Cubic Mn2FeSb from first principles

This crystal was modelled from Mn2CoSb (F-43m) by replacing Co by Fe.

Method
Structure relaxed by PBEsol in the program Quantum ESPRESSO. Also run on that structure: r2SCAN (GPAW). Relaxed separately: the machine-learned potential MACE-MPA-0.

Computing times, on virtual CPUs of a shared Intel Xeon server
Method | k-points | One run
PBEsol (Quantum ESPRESSO) | 10×10×10 | 73 s on 8 CPUs
r2SCAN (GPAW) | 10×10×10 | not given
MACE-MPA-0 | n/a | under 1 s on 1 CPU
One run is the wall time to compute the 4-atom cell from scratch, at fixed geometry with those k-points, plus any analysis of its bands, orbitals and charges, which differs between methods.

The formation energy's elemental references include antiferromagnetic fcc Mn. The Fermi velocity is from interpolated bands, which at times puts it 10 to 20% too low. The density of states is a broadened average over interpolated bands, and can be 20% or more from the value at the Fermi level itself. The spins were started parallel, and another order may lie lower. The k-mesh alone can make changes of about 3% in the density of states, so its trend here is hardly resolved.

Structure
The crystal is cubic (F-43m). Its primitive cell in fractional coordinates:
a, b, c = 4.166, 4.166, 4.166 Å; α, β, γ = 60°, 60°, 60°
Mn 0 0 0
Mn 0.25 0.25 0.25
Fe 0.5 0.5 0.5
Sb 0.75 0.75 0.75

Stability
At 0 K, PBEsol in the program VASP finds no imaginary vibration at the zone centre. In PBEsol it is unstable against its elements.

Properties
Property | Method and value
Formation energy (eV/atom) | MACE-MPA-0 gives 0.076
Spin moment per atom (μB) | r2SCAN gives 1.90
Volume per atom (Å³) | MACE-MPA-0 gives 13.57
Bulk modulus (GPa) | MACE-MPA-0 gives 121
Density of states at E_F (states/eV per atom) | r2SCAN gives 0.93
Shear modulus (GPa) | MACE-MPA-0 gives 58
Debye temperature from elasticity (K) | MACE-MPA-0 gives 357
Highest phonon at Γ (cm⁻¹) | MACE-MPA-0 gives 202
Mean Fermi velocity (10⁵ m/s) | r2SCAN gives 3.0

Local-orbital LDA in the program SIESTA disagrees on the bulk modulus, giving 226 GPa.